Relaxed structures: GaAs

Hydrostatic pressure was applied to GaAs. The atoms and the lattice relaxed at each pressure.

GaAs (Pa-3), relaxed in PBEsol (VASP):
{"group": "Pa-3", "cell": {"a": 6.929}, "sites": [["As", "8c", 0.1396, 0.1396, 0.1396], ["Ga", "8c", 0.1583, 0.6583, 0.8417]]}

GaAs (Pa-3), relaxed in revPBE (SIESTA):
{"group": "Pa-3", "cell": {"a": 7.155}, "sites": [["As", "8c", 0.1405, 0.1405, 0.1405], ["Ga", "8c", 0.1592, 0.6592, 0.8408]]}

GaAs (Pa-3), at 1 GPa, relaxed in PBEsol (VASP):
{"group": "Pa-3", "cell": {"a": 6.896}, "sites": [["As", "8c", 0.1395, 0.1395, 0.1395], ["Ga", "8c", 0.1578, 0.6578, 0.8422]]}

GaAs (Pa-3), at 1 GPa, relaxed in revPBE (SIESTA):
{"group": "Pa-3", "cell": {"a": 7.114}, "sites": [["As", "8c", 0.1402, 0.1402, 0.1402], ["Ga", "8c", 0.1589, 0.6589, 0.8411]]}

GaAs (Pa-3), at 2 GPa, relaxed in PBEsol (VASP):
{"group": "Pa-3", "cell": {"a": 6.866}, "sites": [["As", "8c", 0.1394, 0.1394, 0.1394], ["Ga", "8c", 0.1573, 0.6573, 0.8427]]}

GaAs (Pa-3), at 2 GPa, relaxed in revPBE (SIESTA):
{"group": "Pa-3", "cell": {"a": 7.074}, "sites": [["As", "8c", 0.1402, 0.1402, 0.1402], ["Ga", "8c", 0.1583, 0.6583, 0.8417]]}

GaAs (Pa-3), at 4 GPa, relaxed in PBEsol (VASP):
{"group": "Pa-3", "cell": {"a": 6.81}, "sites": [["As", "8c", 0.1394, 0.1394, 0.1394], ["Ga", "8c", 0.1564, 0.6564, 0.8436]]}

GaAs (Pa-3), at 4 GPa, relaxed in LDA (GPAW):
{"group": "Pa-3", "cell": {"a": 6.78}, "sites": [["As", "8c", 0.1388, 0.1388, 0.1388], ["Ga", "8c", 0.1567, 0.6567, 0.8433]]}

GaAs (Pa-3), at 4 GPa, relaxed in revPBE (SIESTA):
{"group": "Pa-3", "cell": {"a": 7.006}, "sites": [["As", "8c", 0.14, 0.14, 0.14], ["Ga", "8c", 0.1573, 0.6573, 0.8427]]}
